Computed properties of La2Sc2N2O3 (Cm)

This crystal was derived from La4N2O3 (C2/m) by replacing 50% of the La by Sc in an ordered pattern.

HSE06: hybrid DFT (VASP), gave the structure
r2SCAN: meta-GGA DFT (VASP), relaxed for itself
MACE-MPA-0+D3(BJ): machine-learned potential, relaxed for itself
mBEEF: meta-GGA DFT (VASP), at the HSE06 geometry

Computing times, on virtual CPUs of a shared Intel Xeon server
Method | k-points | One run
HSE06 (VASP) | 4×4×4 | 25 min on 16 CPUs
r2SCAN (VASP) | 8×8×8 | 3.8 min on 8 CPUs
mBEEF (VASP) | 8×8×8 | 7.5 min on 6 CPUs
MACE-MPA-0+D3(BJ) | n/a | under 1 s on 1 CPU
One run is the wall time to compute the 9-atom cell from scratch, at fixed geometry with those k-points, plus any analysis of its bands, orbitals and charges, which differs between methods. Semilocal runs correct the energies, forces and stresses of HSE06 (VASP) for a coarse k-mesh, and a single run's time leaves them out.

mBEEF is a meta-GGA that was fitted to molecules, solids and adsorption together. mBEEF typically makes a semiconductor's gap 0.5 eV too narrow. The HSE06 k-mesh is coarse, which can put its gap about 0.1 eV off.

data_La2Sc2N2O3
_symmetry_space_group_name_H-M 'Cm'
_symmetry_Int_Tables_number 8
_cell_length_a 11.332
_cell_length_b 3.34
_cell_length_c 8.919
_cell_angle_alpha 90
_cell_angle_beta 122.85
_cell_angle_gamma 90
loop_
_atom_site_label
_atom_site_fract_x
_atom_site_fract_y
_atom_site_fract_z
N1 0.6202 0 0.3695
N2 0.3522 0 0.6447
O1 0.0083 0 0.0326
O2 0.8221 0 0.163
O3 0.1819 0 0.7879
Sc1 0.7422 0 0.6517
La1 0.2548 0 0.3411
La2 0.5817 0 0.8762
Sc2 0.4365 0 0.1334

At 0 K, MACE-MPA-0+D3(BJ) finds no imaginary vibration in a supercell of 72 atoms. Its HSE06 energy of mixing from La4N2O3 and Sc4N2O3 in the C2/m structure is +118 meV/atom.

Property | Method and value
Band gap (eV) | HSE06 gives 2.65, r2SCAN gives 1.80, mBEEF gives 2.06
Formation energy (eV/atom) | HSE06 gives −2.562, r2SCAN gives −2.702, MACE-MPA-0+D3(BJ) gives −2.627
Volume per atom (Å³) | HSE06 gives 15.75, r2SCAN gives 15.78, MACE-MPA-0+D3(BJ) gives 15.39
Bulk modulus (GPa) | MACE-MPA-0+D3(BJ) gives 108
Harmonic-mean electron mass (m_e) | r2SCAN gives 1.063

In HSE06 the gap is indirect; the conduction edge is mainly La d and Sc d.